Relaxed structures: Ti2PtAl3

Biaxial strain was applied to Ti2PtAl3 in the (0001) plane. Positive strain is tensile. Indices refer to the conventional cell of the ordered crystal (P63/mmc). The atoms and the rest of the lattice relaxed, so that the only stress is the imposed one.

Ti2PtAl3 (P63/mmc), spin-polarized, relaxed in PBEsol (VASP):
{"group": "P6_3/mmc", "cell": {"a": 5.142, "c": 8.062}, "sites": [["Al", "6h", 0.1707, 0.3414, 0.75], ["Pt", "2a", 0, 0, 0], ["Ti", "4f", "1/3", "2/3", 0.0711]]}

Ti2PtAl3 (P63/mmc), spin-polarized, relaxed in MS-B86bl (VASP) (doubtful):
{"group": "P6_3/mmc", "cell": {"a": 5.195, "c": 8.133}, "sites": [["Al", "6h", 0.1705, 0.3409, 0.75], ["Pt", "2a", 0, 0, 0], ["Ti", "4f", "1/3", "2/3", 0.0668]]}

Ti2PtAl3 (P63/mmc), +1% biaxial strain in the (0001) plane, spin-polarized, relaxed in PBEsol (VASP):
{"group": "P6_3/mmc", "cell": {"a": 5.193, "c": 8.011}, "sites": [["Al", "6h", 0.171, 0.342, 0.75], ["Pt", "2a", 0, 0, 0], ["Ti", "4f", "1/3", "2/3", 0.0715]]}

Ti2PtAl3 (P63/mmc), +1% biaxial strain in the (0001) plane, spin-polarized, relaxed in MS-B86bl (VASP) (doubtful):
{"group": "P6_3/mmc", "cell": {"a": 5.247, "c": 8.09}, "sites": [["Al", "6h", 0.1706, 0.3413, 0.75], ["Pt", "2a", 0, 0, 0], ["Ti", "4f", "1/3", "2/3", 0.0672]]}

Ti2PtAl3 (P63/mmc), +2% biaxial strain in the (0001) plane, spin-polarized, relaxed in PBEsol (VASP):
{"group": "P6_3/mmc", "cell": {"a": 5.245, "c": 7.958}, "sites": [["Al", "6h", 0.1713, 0.3426, 0.75], ["Pt", "2a", 0, 0, 0], ["Ti", "4f", "1/3", "2/3", 0.0719]]}

Ti2PtAl3 (P63/mmc), +2% biaxial strain in the (0001) plane, spin-polarized, relaxed in MS-B86bl (VASP) (doubtful):
{"group": "P6_3/mmc", "cell": {"a": 5.299, "c": 8.048}, "sites": [["Al", "6h", 0.1708, 0.3416, 0.75], ["Pt", "2a", 0, 0, 0], ["Ti", "4f", "1/3", "2/3", 0.0676]]}

Ti2PtAl3 (P63/mmc), +3% biaxial strain in the (0001) plane, spin-polarized, relaxed in PBEsol (VASP):
{"group": "P6_3/mmc", "cell": {"a": 5.296, "c": 7.902}, "sites": [["Al", "6h", 0.1716, 0.3432, 0.75], ["Pt", "2a", 0, 0, 0], ["Ti", "4f", "1/3", "2/3", 0.0726]]}

Ti2PtAl3 (P63/mmc), +3% biaxial strain in the (0001) plane, spin-polarized, relaxed in MS-B86bl (VASP) (doubtful):
{"group": "P6_3/mmc", "cell": {"a": 5.351, "c": 8.005}, "sites": [["Al", "6h", 0.171, 0.3419, 0.75], ["Pt", "2a", 0, 0, 0], ["Ti", "4f", "1/3", "2/3", 0.068]]}

Ti2PtAl3 (P63/mmc), +3% biaxial strain in the (0001) plane, other dimensions held, spin-polarized, relaxed in PBEsol (VASP):
{"group": "P6_3/mmc", "cell": {"a": 5.296, "c": 8.062}, "sites": [["Al", "6h", 0.1707, 0.3415, 0.75], ["Pt", "2a", 0, 0, 0], ["Ti", "4f", "1/3", "2/3", 0.072]]}

Ti2PtAl3 (P63/mmc), +3% biaxial strain in the (0001) plane, other dimensions held, spin-polarized, relaxed in MS-B86bl (VASP) (doubtful):
{"group": "P6_3/mmc", "cell": {"a": 5.351, "c": 8.132}, "sites": [["Al", "6h", 0.1703, 0.3406, 0.75], ["Pt", "2a", 0, 0, 0], ["Ti", "4f", "1/3", "2/3", 0.0674]]}
